Computed properties of MgAg2TeSe4 (Imma)

The starting structure is a calculated one from the Alexandria database (agm004786390).

Method
The geometry is from PBEsol (our DFT code, 420 eV cutoff) under symmetry constraints. Single-point runs followed with the hybrid HSE06 (our DFT code) and r2SCAN (VASP). Values from the machine-learned potential PET-OMat-S follow a separate relaxation.

Computing times, on virtual CPUs of a shared AMD EPYC server
Method | k-points | One run
PBEsol (our DFT code) | 6×6×6 | 79 s on 2 CPUs
r2SCAN (VASP) | 6×6×6 | not given
v2-sregTM (VASP) | 6×6×6 | not given
HSE06 (our DFT code) | 6×6×6 | 70 s on 16 CPUs
PET-OMat-S | n/a | under 1 s on 1 CPU
One run is the wall time to compute the 16-atom cell from scratch, at fixed geometry with those k-points, plus any analysis of its bands, orbitals and charges, which differs between methods.

HSE06 tends to make a metal's bands too wide and its moments too large, so a GGA is often nearer to measurement. The density of states is a broadened average over interpolated bands, and can be 20% or more from the value at the Fermi level itself.

Structure
The crystal is orthorhombic (Imma). Its primitive cell in fractional coordinates:
a, b, c = 7.876, 7.876, 7.876 Å; α, β, γ = 120.49°, 119.6°, 89.92°
Mg 0.5 0 0
Mg 0.5 0.5 0.5
Se 0.259 0.7533 0.5058
Se 0.741 0.2467 0.4942
Se 0.7475 0.7533 0.9942
Se 0.2525 0.2467 0.0058
Se 0.7459 0.2358 0.9898
Se 0.2541 0.7642 0.0102
Se 0.7459 0.7561 0.5102
Se 0.2541 0.2439 0.4898
Ag 0.5 0 0.5
Ag 0 0 0
Ag 0 0.5 0
Ag 0 0 0.5
Te 0 0.5 0.5
Te 0.5 0.5 0

Properties
Formation energy (eV/atom): PBEsol gives −0.319, PET-OMat-S gives −0.313
Volume per atom (Å³): PBEsol gives 21.58, PET-OMat-S gives 22.83
Bulk modulus (GPa): PBEsol gives 72, PET-OMat-S gives 60
Density of states within 0.4 eV of E_F (states/eV per atom): PBEsol gives 0.35, HSE06 gives 0.16, r2SCAN gives 0.29
Shear modulus (GPa): PBEsol gives 24, PET-OMat-S gives 18
Debye temperature from elasticity (K): PBEsol gives 232, PET-OMat-S gives 199

It has no band gap in PBEsol. It has none in HSE06 either.

Stability
At 0 K, PBEsol finds no imaginary vibration at the zone centre.